Relaxed structures: MgHgTe2

In MgHgTe2, one Te atom in 16 was replaced by As, Se or Br. All runs used one cell of 32 atoms, in which the atoms and the lattice relaxed.

MgHgTe2 (C2/c), relaxed in PBEsol:
{"group": "C2/c", "cell": {"a": 7.545, "b": 4.659, "c": 13.99, "beta": 99.24}, "sites": [["Hg", "4d", 0.25, 0.25, 0.5], ["Mg", "4e", 0, 0.2445, 0.75], ["Te", "8f", 0.1728, 0.1267, 0.1325]]}

MgHgTe2 (C2/c), relaxed in r2SCAN+D3(BJ)-ATM:
{"group": "C2/c", "cell": {"a": 7.534, "b": 4.862, "c": 14.118, "beta": 99.33}, "sites": [["Hg", "4c", 0.25, 0.25, 0], ["Mg", "4e", 0, 0.234, 0.25], ["Te", "8f", 0.1796, 0.1071, 0.6334]]}

As substituting for Te in MgHgTe2 (C2/c), 1 in 16, relaxed in r2SCAN (doubtful: the cells may differ in a second way, such as a distortion that only some of them made, so their differences needn't come from the stated change):
32
Lattice="7.0229 5.4691 0.084 -6.9355 5.3694 -0.179 -1.9266 -5.5916 14.3199" pbc="T T T"
Hg 1.389 7.127 -0.018
Hg 4.842 4.466 0.076
Te -5.943 4.913 1.73
Te -2.481 2.23 1.826
Te 0.301 5.8 2.018
Te 3.77 3.118 2.107
Mg -3.955 3.962 3.426
Mg -0.479 1.28 3.506
Mg -0.935 7.843 3.659
Mg 2.5 5.117 3.753
Te -5.389 2.165 5.044
Te -2.536 5.818 5.011
Te -1.915 -0.518 5.127
Te 0.914 3.123 5.127
Hg 2.932 2.175 6.825
Hg -0.57 4.855 6.756
Hg -5.029 3.319 7.501
Hg -0.975 0.188 7.6
Te -2.732 2.145 8.89
Te 0.076 5.766 9.211
Te 3.555 3.098 9.279
As 0.692 -0.58 9.369
Mg -4.267 0.227 10.381
Mg -0.798 -2.466 10.499
Mg 2.047 1.198 10.747
Mg -1.437 3.869 10.706
Te -5.59 2.133 12.114
Te -2.149 -0.543 12.201
Te 0.62 2.985 12.373
Te 4.082 0.313 12.464
Hg -6.698 0.737 14.094
Hg -3.268 -1.91 14.195

As substituting for Te in MgHgTe2 (C2/c), 1 in 16, relaxed in PBEsol (doubtful: the cells may differ in a second way, such as a distortion that only some of them made, so their differences needn't come from the stated change):
32
Lattice="6.8906 5.3194 0.1331 -6.8973 5.3396 -0.1782 -1.8015 -5.4198 14.0363" pbc="T T T"
Hg 1.309 6.99 0.04
Hg 4.741 4.358 0.144
Te -2.544 2.121 1.75
Te -5.984 4.787 1.652
Te 0.18 5.615 2.02
Te 3.626 2.951 2.11
Mg -0.517 1.216 3.422
Mg -3.985 3.876 3.352
Mg -0.998 7.714 3.603
Mg 2.422 5.009 3.71
Te -5.4 2.108 4.985
Te -2.584 5.702 4.956
Te -1.931 -0.557 5.061
Te 0.841 3.028 5.076
Hg 2.879 2.117 6.729
Hg -0.639 4.742 6.691
Hg -4.939 3.361 7.361
Hg -0.913 0.266 7.454
Te -2.605 2.271 8.668
Te 3.591 3.155 9.106
Te 0.126 5.784 9.055
As 0.778 -0.466 9.204
Mg -4.128 0.37 10.167
Mg -0.705 -2.352 10.307
Mg 2.117 1.29 10.599
Mg -1.368 3.921 10.57
Te -5.422 2.288 11.878
Te -2.002 -0.378 11.963
Te 0.712 3.087 12.231
Te 4.157 0.43 12.32
Hg -6.57 0.812 13.778
Hg -3.176 -1.788 13.898

As substituting for Te in MgHgTe2 (C2/c), 1 in 16, relaxed in r2SCAN+D3(BJ)-ATM (doubtful: the cells may differ in a second way, such as a distortion that only some of them made, so their differences needn't come from the stated change):
32
Lattice="6.9366 5.3924 0.1298 -6.8837 5.3355 -0.1754 -1.8455 -5.4649 14.1876" pbc="T T T"
Hg 1.353 7.047 0.041
Hg 4.779 4.409 0.135
Te -5.928 4.847 1.703
Te -2.492 2.183 1.795
Te 0.241 5.698 2.046
Te 3.683 3.034 2.133
Mg -3.951 3.905 3.398
Mg -0.5 1.244 3.473
Mg -0.973 7.746 3.682
Mg 2.438 5.036 3.777
Te -5.37 2.127 5.023
Te -2.569 5.728 5.025
Te -1.919 -0.534 5.103
Te 0.856 3.049 5.139
Hg 2.879 2.133 6.833
Hg -0.6 4.794 6.764
Hg -4.937 3.367 7.415
Hg -0.91 0.258 7.513
Te -2.625 2.242 8.786
Te 3.587 3.154 9.218
Te 0.126 5.8 9.153
As 0.773 -0.469 9.274
Mg -4.156 0.329 10.272
Mg -0.71 -2.351 10.398
Mg 2.098 1.277 10.694
Mg -1.37 3.921 10.654
Te -5.456 2.23 12.006
Te -2.045 -0.426 12.089
Te 0.676 3.047 12.32
Te 4.116 0.394 12.411
Hg -6.588 0.805 13.95
Hg -3.189 -1.816 14.051

Se substituting for Te in MgHgTe2 (C2/c), 1 in 16, relaxed in r2SCAN:
32
Lattice="7.5049 4.9802 0.0013 -7.5266 5.0147 -0.0118 -2.2703 -5.0075 13.9218" pbc="T T T"
Hg 1.885 6.233 0.001
Te -6.489 4.529 1.842
Te -2.715 2.033 1.855
Te 1.056 4.539 1.905
Te -2.72 7.002 1.853
Mg -0.583 1.189 3.472
Mg 3.188 3.643 3.492
Mg -4.333 3.728 3.462
Mg -0.578 6.224 3.493
Te -2.184 -0.486 5.109
Te 1.543 1.993 5.123
Te -5.974 2.118 5.145
Te -2.189 4.525 5.087
Hg -3.037 1.249 6.952
Hg 4.499 1.242 6.956
Hg 0.733 3.753 6.967
Hg 0.738 -1.194 7.053
Te 3.664 2.94 8.843
Te -3.827 2.972 8.833
Te -0.088 5.478 8.836
Se -0.044 0.373 8.864
Mg -1.625 -1.11 10.335
Mg 1.941 1.204 10.334
Mg -5.45 1.3 10.455
Mg -1.714 3.819 10.465
Te 0.419 -2.036 12.046
Te -3.293 0.466 12.035
Te 4.104 0.454 12.022
Te 0.431 2.922 12.018
Hg -0.45 -3.765 13.89
Hg -4.124 -1.286 13.882
Hg 3.326 -1.288 13.9

Se substituting for Te in MgHgTe2 (C2/c), 1 in 16, relaxed in PBEsol:
32
Lattice="7.5033 4.6263 0.0255 -7.525 4.6583 -0.0327 -2.228 -4.6471 13.7582" pbc="T T T"
Hg 1.88 5.761 0.014
Te -2.767 1.711 1.818
Te -6.565 4.035 1.805
Te -2.78 6.299 1.817
Te 1.011 4.048 1.893
Mg -0.551 1.169 3.439
Mg -4.297 3.524 3.375
Mg 3.244 3.41 3.452
Mg -0.56 5.822 3.45
Te -2.093 -0.571 5.084
Te 1.63 1.746 5.112
Te -5.895 1.86 5.091
Te -2.119 4.067 5.06
Hg -3.079 1.19 6.847
Hg 4.495 1.188 6.881
Hg 0.754 3.584 6.853
Hg 0.748 -1.048 6.954
Se -0.07 0.554 8.726
Te -3.875 2.916 8.734
Te -0.126 5.262 8.745
Te 3.644 2.906 8.755
Mg -1.545 -1.028 10.178
Mg 1.987 1.096 10.212
Mg -5.409 1.144 10.344
Mg -1.666 3.494 10.339
Te 4.184 0.534 11.93
Te -3.177 0.557 11.928
Te 0.535 2.853 11.924
Te 0.511 -1.771 11.959
Hg -0.49 -3.545 13.699
Hg -4.059 -1.268 13.69
Hg -4.198 3.397 13.7

Se substituting for Te in MgHgTe2 (C2/c), 1 in 16, relaxed in r2SCAN+D3(BJ)-ATM:
32
Lattice="7.4901 4.8283 0.0044 -7.5106 4.8599 -0.0148 -2.2606 -4.8541 13.8776" pbc="T T T"
Hg 1.884 6.037 0.004
Te -2.72 1.903 1.841
Te -6.489 4.322 1.825
Te -2.728 6.713 1.837
Te 1.044 4.331 1.892
Mg -4.32 3.598 3.446
Mg -0.575 1.141 3.46
Mg 3.19 3.512 3.483
Mg -0.573 6.017 3.481
Te -2.16 -0.531 5.101
Te 1.557 1.873 5.121
Te -5.945 1.991 5.134
Te -2.17 4.323 5.081
Hg -3.026 1.21 6.931
Hg 4.493 1.209 6.935
Hg 0.73 3.643 6.946
Hg 0.743 -1.147 7.024
Se -0.051 0.44 8.816
Te -3.831 2.939 8.8
Te 3.652 2.919 8.81
Te -0.101 5.371 8.806
Mg -1.609 -1.043 10.293
Mg 1.944 1.19 10.3
Mg -5.437 1.268 10.424
Mg -1.71 3.716 10.437
Te 0.431 -1.914 12.018
Te -3.268 0.513 12.009
Te 4.107 0.501 11.999
Te 0.447 2.896 11.994
Hg -0.458 -3.656 13.841
Hg -4.105 -1.259 13.834
Hg -4.194 3.604 13.843
